Relaxed structures: Ru2CoNi3Al6

One point defect at a time was put into Ru2CoNi3Al6: Al-on-Ni antisite (8-fold site); C interstitial. The perfect cell has 36 atoms. Its lattice was held, and the atoms relaxed.

Ru2CoNi3Al6 (Cmmm), relaxed in r2SCAN:
{"group": "Cmmm", "cell": {"a": 4.127, "b": 12.379, "c": 5.727}, "sites": [["Al", "4k", 0, 0, 0.2568], ["Al", "8n", 0, 0.3341, 0.2557], ["Co", "2c", 0, 0.5, 0.5], ["Ni", "2b", 0, 0.5, 0], ["Ni", "4j", 0, 0.1636, 0.5], ["Ru", "4i", 0, 0.1636, 0]]}

A neutral Al-on-Ni antisite (8-fold site) in Ru2CoNi3Al6 (Cmmm), 36-atom cell, relaxed in PBE:
{"group": "C2/m", "cell": {"a": 12.282, "b": 12.494, "c": 7.122, "beta": 124.37}, "sites": [["Al", "2a", 0, 0, 0], ["Al", "4i", 0.0858, 0, 0.4388], ["Al", "4i", 0.0858, 0.5, 0.9148], ["Al", "4i", 0.2381, 0.5, 0.7398], ["Al", "8j", 0.0821, 0.3339, 0.4191], ["Al", "8j", 0.0891, 0.173, 0.9113], ["Al", "8j", 0.2482, 0.1659, 0.7507], ["Co", "2d", 0, 0.5, 0.5], ["Co", "4i", 0.165, 0, 0.8422], ["Ni", "4h", 0, 0.1646, 0.5], ["Ni", "4i", 0.1655, 0.5, 0.3322], ["Ni", "8j", 0.1665, 0.3385, 0.8317], ["Ru", "4g", 0, 0.3364, 0], ["Ru", "8j", 0.1638, 0.1612, 0.3285]]}

A neutral Al-on-Ni antisite (8-fold site) in Ru2CoNi3Al6 (Cmmm), 36-atom cell, relaxed in r2SCAN:
{"group": "C2/m", "cell": {"a": 12.174, "b": 12.379, "c": 7.059, "beta": 124.4}, "sites": [["Al", "2a", 0, 0, 0], ["Al", "4i", 0.0853, 0, 0.4377], ["Al", "4i", 0.0856, 0.5, 0.9148], ["Al", "4i", 0.2383, 0.5, 0.7408], ["Al", "8j", 0.0819, 0.3338, 0.4191], ["Al", "8j", 0.0892, 0.1727, 0.9112], ["Al", "8j", 0.2482, 0.166, 0.7508], ["Co", "2d", 0, 0.5, 0.5], ["Co", "4i", 0.1658, 0, 0.8412], ["Ni", "4h", 0, 0.1642, 0.5], ["Ni", "4i", 0.1655, 0.5, 0.3327], ["Ni", "8j", 0.1665, 0.3385, 0.8319], ["Ru", "4g", 0, 0.3364, 0], ["Ru", "8j", 0.164, 0.1612, 0.3288]]}

A neutral C interstitial in Ru2CoNi3Al6 (Cmmm), 36-atom cell, relaxed in PBE:
37
Lattice="-4.1661 0 5.7767 2.0831 -6.247 5.7767 2.0831 6.247 5.7767" pbc="T T T"
Al -0.012 0.031 1.456
Al -0.014 0.019 4.285
Ru -0.008 -2.064 5.745
Ru 0.012 2.047 5.733
Ni -2.051 0.018 5.767
Ru 2.056 4.189 5.798
Al 0.012 -4.179 7.245
Al -2.041 -2.112 7.215
Al 2.085 -2.054 7.209
Al 0.113 0 7.196
Al 2.098 2.009 7.221
Al -2.068 2.139 7.207
Al -0.078 4.171 7.211
Ni 2.09 -4.156 8.636
Ni 0.039 -2.036 8.638
C -3.063 -1.023 8.638
Co -1.819 0.224 8.621
Ni 0.043 2.078 8.646
Co -0.004 6.225 8.645
Co 2.146 -0.025 8.658
Ni 1.822 4.012 8.657
Al 0.012 -4.184 10.042
Al -2.054 -2.117 10.066
Al 2.092 -2.068 10.059
Al 0.098 0.015 10.06
Al 2.101 2.012 10.08
Al -2.068 2.131 10.071
Al -0.077 4.186 10.111
Ru -2.072 -4.2 11.536
Ru -0.005 -2.039 11.503
Ni -2.036 0.009 11.498
Ni 2.102 -0.008 11.556
Ru 0.01 2.045 11.554
Al 0.017 -0.008 13.009
Ni -0.037 -2.008 14.423
Ni 0.03 1.987 14.43
Al 0.032 -0.013 15.86

A neutral C interstitial in Ru2CoNi3Al6 (Cmmm), 36-atom cell, relaxed in r2SCAN:
37
Lattice="-4.1275 0 5.7266 2.0637 -6.1896 5.7266 2.0637 6.1896 5.7266" pbc="T T T"
Al -0.018 0.036 1.443
Al -0.016 0.024 4.248
Ru -0.005 -2.041 5.691
Ni -2.034 0.018 5.716
Ru 0.012 2.029 5.687
Ru 2.04 4.153 5.752
Al 2.068 -2.036 7.148
Al 0.109 0.001 7.137
Al -2.048 2.12 7.147
Al 0.014 -4.14 7.184
Al -2.015 -2.097 7.153
Al 2.08 1.99 7.161
Al -0.077 4.132 7.151
Co -1.812 0.219 8.545
Ni 2.075 -4.119 8.562
Ni 0.042 -2.016 8.561
C -3.04 -1.018 8.56
Co 2.123 -0.024 8.583
Ni 0.044 2.058 8.571
Ni 1.805 3.977 8.582
Co -0.005 6.165 8.572
Al 0.014 -4.143 9.952
Al -2.03 -2.1 9.976
Al 2.075 -2.049 9.971
Al 0.092 0.015 9.968
Al 2.082 1.994 9.99
Al -2.048 2.112 9.983
Al -0.076 4.144 10.023
Ru -2.051 -4.162 11.434
Ru -0.003 -2.017 11.403
Ni -2.019 0.009 11.401
Ni 2.081 -0.008 11.454
Ru 0.011 2.023 11.452
Al 0.016 -0.008 12.899
Ni -0.034 -1.99 14.3
Ni 0.032 1.965 14.304
Al 0.029 -0.013 15.721
